Relaxed structures: Fe3CoB2

One point defect at a time was put into strained Fe3CoB2: B vacancy; Fe vacancy (next to 4 B, 3 Co and 8 Fe); Fe-on-Co antisite. The perfect cell has 24 atoms. Its lattice was held, and the atoms relaxed.

Fe3CoB2 (Fmm2), under +1.6% of biaxial strain in the (010) plane ({110} on the underlying tetragonal axes), spin-polarized, relaxed in LDA:
{"group": "Fmm2", "cell": {"a": 4.154, "b": 6.845, "c": 7.113}, "sites": [["B", "8b", 0.25, 0.25, 0.2508], ["Co", "4a", 0, 0, 0.3345], ["Fe", "4a", 0, 0, 0.663], ["Fe", "8c", 0, 0.1655, 0.0004]]}

A neutral B vacancy in Fe3CoB2 (Fmm2), under +1.6% of biaxial strain in the (010) plane ({110} on the underlying tetragonal axes), 24-atom cell, spin-polarized, relaxed in LDA:
23
Lattice="-0.9766 5.3805 -3.4223 5.1659 1.7935 -3.4223 -5.1659 -1.7935 -3.4223" pbc="T T T"
B 0.031 3.59 -8.556
B 1.076 5.379 -8.552
Fe -2.041 3.603 -7.994
Fe 0.07 2.374 -6.854
Co 0.026 4.788 -6.852
Co -2.032 1.194 -6.835
Fe -4.057 2.359 -6.836
Fe 2.123 5.993 -6.806
Fe -0.022 0.007 -5.695
Fe -2.042 3.601 -5.723
Fe 2.1 3.573 -5.726
B -0.996 1.832 -5.142
B 3.101 1.797 -5.133
B 0.029 3.591 -5.133
B 4.152 3.593 -5.137
B 1.057 5.348 -5.125
Fe -3.058 1.781 -4.571
Fe 1.062 1.795 -4.54
Fe -1.034 0.586 -3.461
Co -3.085 -0.61 -3.432
Co -1.016 3.005 -3.415
Fe 1.064 1.788 -2.273
Fe -0.021 0.009 -1.121

A neutral Fe vacancy (next to 4 B, 3 Co and 8 Fe) in Fe3CoB2 (Fmm2), under +1.6% of biaxial strain in the (010) plane ({110} on the underlying tetragonal axes), 24-atom cell, spin-polarized, relaxed in LDA:
{"group": "Imm2", "cell": {"a": 6.845, "b": 8.308, "c": 7.113}, "sites": [["B", "8e", 0.2427, 0.3828, 0.2458], ["B", "8e", 0.2496, 0.3762, 0.7544], ["Co", "2a", 0, 0, 0.8345], ["Co", "2b", 0, 0.5, 0.8366], ["Co", "4d", 0, 0.2555, 0.3316], ["Fe", "2a", 0, 0, 0.1622], ["Fe", "4c", 0.1649, 0, 0.5045], ["Fe", "4c", 0.1649, 0.5, 0.4974], ["Fe", "4d", 0, 0.2501, 0.665], ["Fe", "8e", 0.167, 0.2479, 0.0014]]}

A neutral Fe-on-Co antisite in Fe3CoB2 (Fmm2), under +1.6% of biaxial strain in the (010) plane ({110} on the underlying tetragonal axes), 24-atom cell, spin-polarized, relaxed in LDA:
{"group": "Imm2", "cell": {"a": 6.845, "b": 8.308, "c": 7.113}, "sites": [["B", "8e", 0.2493, 0.1247, 0.2509], ["B", "8e", 0.2494, 0.376, 0.2506], ["Co", "2a", 0, 0, 0.8346], ["Co", "4d", 0, 0.2503, 0.3347], ["Fe", "2a", 0, 0, 0.1626], ["Fe", "2b", 0, 0.5, 0.1612], ["Fe", "2b", 0, 0.5, 0.8356], ["Fe", "4c", 0.1651, 0, 0.5004], ["Fe", "4c", 0.1656, 0.5, 0.5014], ["Fe", "4d", 0, 0.2504, 0.6639], ["Fe", "8e", 0.1657, 0.2498, 0.9999]]}
